Rb2NaAlH6 (Fm-3m)

The starting structure is a calculated one from the Alexandria database (agm002153647).

r2SCAN: meta-GGA DFT (our DFT code), gave the structure
HSE06: hybrid DFT (our DFT code), at the r2SCAN geometry
PBEsol: plane-wave DFT (VASP), relaxed for itself
SevenNet-0: machine-learned potential, relaxed for itself

Computing times, on virtual CPUs of a shared AMD EPYC server
Method | k-points | One run
r2SCAN (our DFT code) | 6×6×6 | 15 s on 1 CPU
PBEsol (VASP) | 6×6×6 | not given
HLE17 (VASP) | 6×6×6 | not given
LAK (VASP) | 6×6×6 | not given
r2SCANh (VASP) | 3×3×3 | not given
HSE06 (our DFT code) | 3×3×3 | 15 s on 1 CPU
HSE06+BSE (VASP) | 8×8×8 | not given
SevenNet-0 | n/a | 1.3 s on 1 CPU
One run is the wall time to compute the 10-atom cell from scratch, at fixed geometry with those k-points, plus any analysis of its bands, orbitals and charges, which differs between methods. The time of a method with +BSE in its name includes its semilocal bands and screening, but not the run whose gap it borrows.

data_Rb2NaAlH6
_symmetry_space_group_name_H-M 'Fm-3m'
_symmetry_Int_Tables_number 225
_cell_length_a 8.274
_cell_length_b 8.274
_cell_length_c 8.274
_cell_angle_alpha 90
_cell_angle_beta 90
_cell_angle_gamma 90
loop_
_atom_site_label
_atom_site_fract_x
_atom_site_fract_y
_atom_site_fract_z
H1 0 0 0.2851
Na1 0 0 0
Al1 0 0 0.5
Rb1 0.25 0.25 0.25

Na has 6 H at 2.36 Å; Al has 6 H at 1.78 Å.

Property | Method and value
Band gap (eV) | r2SCAN gives 2.87, HSE06 gives 3.31, PBEsol gives 2.14
Formation energy (eV/atom) | r2SCAN gives −0.335, PBEsol gives −0.275, SevenNet-0 gives −0.285
Volume per atom (Å³) | r2SCAN gives 14.16, PBEsol gives 13.83, SevenNet-0 gives 14.81
Mean static permittivity | r2SCAN gives 7.4, PBEsol gives 7.9
Bulk modulus (GPa) | PBEsol gives 28, SevenNet-0 gives 23
Harmonic-mean electron mass (m_e) | r2SCAN gives 0.396, PBEsol gives 0.381
Harmonic-mean hole mass (m_e) | r2SCAN gives 1.06, PBEsol gives 0.91
Mean electronic permittivity | r2SCAN gives 3.12, PBEsol gives 3.50
Shear modulus (GPa) | PBEsol gives 23, SevenNet-0 gives 13

In r2SCAN the gap is indirect; the valence edge is mainly H s; the conduction edge is mainly Al s and Na s. HLE17 in the program VASP disagrees on the harmonic-mean hole mass, giving 1.45 m_e. Excitons were added by the Bethe-Salpeter equation (HSE06+BSE, in VASP), on r2SCAN bands moved rigidly to the gap of HSE06. In tests, such excitons' binding energies lay 10 to 90% above those of published calculations. The ions are held still. In a polar crystal their screening weakens the real binding, at times severalfold if it is well under 1 eV. The equation's k-mesh and limited bands can put its refractive index 5% off, or 10% near the absorption edge. HSE06's gap is often 1 to 3 eV too narrow in a wide-gap crystal, and about 1 eV in a thin film, which puts the excitons too low by as much, and an index up to 15% too high. In HSE06+BSE, the lowest direct exciton's binding energy is 0.61 eV and the mean refractive index at 589 nm is 1.98. The binding energy counts from the smallest direct gap, and that exciton is dark or weak. The cohesive energies that follow leave out zero-point motion and spin-orbit coupling. Auxiliary-field quantum Monte Carlo (AFQMC, in our DFT code with VASP) gives a cohesive energy of 2.39 ± 0.05 eV/atom at the r2SCAN geometry, while PBEsol gives 2.33, r2SCAN gives 2.34, Hartree-Fock gives 1.67 and the RPA on Hartree-Fock's orbitals gives 2.23.

At 0 K, r2SCAN finds no imaginary vibration at the zone centre.